Relaxed structures: Ti5RuAl10

The amount of Hf in Ti5RuAl10 was varied, by putting it in place of one Ti atom (site 3 of 5) in cells of 32 and 16 atoms. In each cell the atoms and the lattice relaxed.

Ti5RuAl10 (P4mm), relaxed in PBEsol (VASP):
{"group": "P4mm", "cell": {"a": 3.883, "c": 16.24}, "sites": [["Al", "1a", 0, 0, 0.6211], ["Al", "1b", 0.5, 0.5, 0.8762], ["Al", "2c", 0, 0.5, 0.0038], ["Al", "2c", 0, 0.5, 0.2567], ["Al", "2c", 0, 0.5, 0.4918], ["Al", "2c", 0, 0.5, 0.7479], ["Ru", "1a", 0, 0, 0.3747], ["Ti", "1a", 0, 0, 0.1223], ["Ti", "1a", 0, 0, 0.8799], ["Ti", "1b", 0.5, 0.5, 0.1351], ["Ti", "1b", 0.5, 0.5, 0.3757], ["Ti", "1b", 0.5, 0.5, 0.6146]]}

Hf substituting for Ti (site 3 of 5) in Ti5RuAl10 (P4mm), 10% Hf, relaxed in r2SCAN (VASP):
{"group": "I4mm", "cell": {"a": 5.53, "c": 32.655}, "sites": [["Al", "2a", 0, 0, 0.3109], ["Al", "2a", 0, 0, 0.8109], ["Al", "4b", 0, 0.5, 0.4371], ["Al", "8c", 0.2477, 0.2477, 0.6295], ["Al", "8c", 0.2478, 0.2478, 0.5003], ["Al", "8c", 0.2499, 0.2499, 0.8736], ["Al", "8c", 0.25, 0.25, 0.2466], ["Hf", "2a", 0, 0, 0.0616], ["Ru", "2a", 0, 0, 0.1876], ["Ru", "2a", 0, 0, 0.6881], ["Ti", "2a", 0, 0, 0.4388], ["Ti", "2a", 0, 0, 0.5607], ["Ti", "2a", 0, 0, 0.9394], ["Ti", "4b", 0, 0.5, 0.0677], ["Ti", "4b", 0, 0.5, 0.1888], ["Ti", "4b", 0, 0.5, 0.3074]]}

Hf substituting for Ti (site 3 of 5) in Ti5RuAl10 (P4mm), 10% Hf, relaxed in PBEsol (VASP):
{"group": "I4mm", "cell": {"a": 5.513, "c": 32.558}, "sites": [["Al", "2a", 0, 0, 0.3105], ["Al", "2a", 0, 0, 0.8105], ["Al", "4b", 0, 0.5, 0.4373], ["Al", "8c", 0.2476, 0.2476, 0.5008], ["Al", "8c", 0.2476, 0.2476, 0.6294], ["Al", "8c", 0.2499, 0.2499, 0.8736], ["Al", "8c", 0.2499, 0.2499, 0.2462], ["Hf", "2a", 0, 0, 0.0618], ["Ru", "2a", 0, 0, 0.1875], ["Ru", "2a", 0, 0, 0.688], ["Ti", "2a", 0, 0, 0.439], ["Ti", "2a", 0, 0, 0.5609], ["Ti", "2a", 0, 0, 0.9397], ["Ti", "4b", 0, 0.5, 0.068], ["Ti", "4b", 0, 0.5, 0.1886], ["Ti", "4b", 0, 0.5, 0.3072]]}

Hf substituting for Ti (site 3 of 5) in Ti5RuAl10 (P4mm), 20% Hf, relaxed in r2SCAN (VASP):
16
Lattice="3.9291 0 0 0 3.9291 0 0 0 16.3433" pbc="T T T"
Hf 0 0 2.013
Ti 1.965 1.965 2.232
Al 1.965 0 4.268
Al 0 1.965 4.268
Ru 0 0 6.151
Ti 1.965 1.965 6.191
Al 1.965 0 8.059
Al 0 1.965 8.059
Ti 1.965 1.965 10.042
Al 0 0 10.155
Al 1.965 0 12.199
Al 0 1.965 12.199
Ti 0 0 14.34
Al 1.965 1.965 14.264
Al 1.965 0 16.325
Al 0 1.965 16.325

Hf substituting for Ti (site 3 of 5) in Ti5RuAl10 (P4mm), 20% Hf, relaxed in PBEsol (VASP):
16
Lattice="3.9167 0 0 0 3.9167 0 0 0 16.3011" pbc="T T T"
Hf 0 0 2.016
Ti 1.958 1.958 2.234
Al 1.958 0 4.258
Al 0 1.958 4.258
Ru 0 0 6.133
Ti 1.958 1.958 6.169
Al 1.958 0 8.026
Al 0 1.958 8.026
Ti 1.958 1.958 10.008
Al 0 0 10.118
Al 1.958 0 12.167
Al 0 1.958 12.167
Al 1.958 1.958 14.234
Ti 0 0 14.309
Al 1.958 0 16.293
Al 0 1.958 16.293
